Crystal record: Ba2Hf2ZrO8 (C2/m)

This crystal was derived from Ba2Hf3O8 (C2/m) by replacing 33.3% of the Hf by Zr in an ordered pattern.

We optimised the atoms and lattice with plane-wave r2SCAN in VASP, keeping the symmetry. We then ran the hybrid HSE06 (VASP) on the result. For comparison we relaxed it with PBEsol (VASP).

Computing times, on virtual CPUs of a shared AMD EPYC server
Method | k-points | One run
r2SCAN (VASP) | 5×5×5 | 4.8 min on 4 CPUs
PBEsol (VASP) | 5×5×5 | 3.7 min on 2 CPUs
r2SCAN+rVV10 (VASP) | 5×5×5 | 9.7 min on 2 CPUs
OFR2 (VASP) | 5×5×5 | 2.1 min on 4 CPUs
HSE06 (VASP) | 3×3×3 | 9.6 min on 16 CPUs
DSH (VASP) | 3×3×3 | 19 min on 16 CPUs
One run is the wall time to compute the 13-atom cell from scratch, at fixed geometry with those k-points, plus any analysis of its bands, orbitals and charges, which differs between methods. One run of DSH (VASP) leaves out the run for its permittivity.

data_Ba2Hf2ZrO8
_symmetry_space_group_name_H-M 'C2/m'
_symmetry_Int_Tables_number 12
_cell_length_a 12.548
_cell_length_b 6.533
_cell_length_c 5.556
_cell_angle_alpha 90
_cell_angle_beta 110.38
_cell_angle_gamma 90
loop_
_atom_site_label
_atom_site_fract_x
_atom_site_fract_y
_atom_site_fract_z
O1 0.0904 0 0.4043
O2 0.4005 0 0.5299
O3 0.4052 0.2831 0.1178
Ba1 0.7187 0 0.1674
Zr1 0 0 0
Hf1 0 0.2615 0.5

Ba has 6 O at 2.58 to 2.83 Å; Hf has 6 O at 2.04 to 2.22 Å; Zr has 6 O at 2.10 to 2.13 Å.

At 0 K, PBEsol in the program GPAW finds no imaginary vibration at the zone centre. Its r2SCAN energy of mixing from Ba2Hf3O8 and Ba2Zr3O8 in the C2/m structure is +5 meV/atom.

Band gap (eV): r2SCAN gives 4.58, HSE06 gives 5.66, PBEsol gives 3.97
Formation energy (eV/atom): r2SCAN gives −3.652, PBEsol gives −3.431
Volume per atom (Å³): r2SCAN gives 16.42, PBEsol gives 16.11
Bulk modulus (GPa): r2SCAN gives 113, PBEsol gives 112
Harmonic-mean electron mass (m_e): r2SCAN gives 1.384
Shear modulus (GPa): r2SCAN gives 42, PBEsol gives 42

In r2SCAN the gap is indirect; the valence edge is mainly O p; the conduction edge is mainly Zr d and Hf d.